Relaxed structures: ZrTi3Te8

In ZrTi3Te8, every Te atom was replaced by S or Se. Each began in the structure of ZrTi3Te8, and the atoms and the lattice relaxed within its symmetry.

ZrTi3Se8 (R-3m), relaxed in LDA (VASP):
{"group": "R-3m", "cell": {"a": 7.019, "c": 18.335}, "sites": [["Se", "6c", 0, 0, 0.2507], ["Se", "18h", 0.0131, 0.5065, 0.2478], ["Ti", "9e", 0, 0.5, 0], ["Zr", "3a", 0, 0, 0]]}
